Computed properties of NaLa2TlSe2S2 (P2/m)

NaLa2TlSe2S2 was derived from NaLa2TlTe4 (P2/m) by replacing Te by Se, then replacing 50% of the Se by S in an ordered pattern.

How was it computed?
The geometry is from PBEsol (VASP, 450 eV cutoff) under symmetry constraints. Values from the hybrid HSE06 (VASP) and the machine-learned potential PET-OMat-S follow a separate relaxation.

Computing times, on virtual CPUs of a shared Intel Xeon server
Method | k-points | One run
PBEsol (VASP) | 4×6×4 | 3.6 min on 1 CPU
MN15-L (VASP) | 4×6×4 | 29 min on 2 CPUs
r2SCAN (VASP) | 4×6×4 | 4.4 min on 2 CPUs
RS-DDH (VASP) | 2×4×2 | 4.3 min on 6 CPUs
HSE06 (VASP) | 2×4×2 | 5.2 min on 16 CPUs
PET-OMat-S | n/a | under 1 s on 1 CPU
One run is the wall time to compute the 8-atom cell from scratch, at fixed geometry with those k-points, plus any analysis of its bands, orbitals and charges, which differs between methods. One run of RS-DDH (VASP) leaves out the run for its permittivity. Semilocal runs correct the energies, forces and stresses of HSE06 (VASP) for a coarse k-mesh, and a single run's time leaves them out.

Spin-orbit coupling is left out of the properties listed below, though the crystal holds Tl. The formation energy's elemental references include the S8 molecule. The HSE06 k-mesh is coarse, which can put its gap about 0.05 eV off.

Where are the atoms?
The crystal is monoclinic, P2/m (No. 10), with a = 7.414 Å, b = 4.290 Å, c = 7.488 Å, β = 107.3°. Its sites are Na 1a (0, 0, 0); Se 2m (0.232, 0, 0.732); S 2n (0.267, 1/2, 0.293); La 1f (0, 1/2, 1/2), 1g (1/2, 0, 1/2); Tl 1e (1/2, 1/2, 0).

What is known of its stability?
At 0 K, PBEsol finds no imaginary vibration at the zone centre, though PET-OMat-S finds a vibration that is very soft or unstable. Its PBEsol energy of mixing from NaLa2TlSe4 and NaLa2TlS4 in the P2/m structure is +9 meV/atom.

What does the calculation predict?
Band gap (eV): PBEsol gives 1.25, HSE06 gives 2.10
Formation energy (eV/atom): PBEsol gives −1.596, HSE06 gives −1.798, PET-OMat-S gives −1.632
Volume per atom (Å³): PBEsol gives 28.42, HSE06 gives 29.60, PET-OMat-S gives 29.89
Bulk modulus (GPa): PBEsol gives 40, PET-OMat-S gives 36

In PBEsol the gap is indirect; the valence edge is mainly Se p and Tl s; the conduction edge is mainly La d. LDA in the program GPAW has no result, as it didn't converge within the allowed steps. r2SCAN in the program GPAW has no result, as it didn't converge within the allowed steps.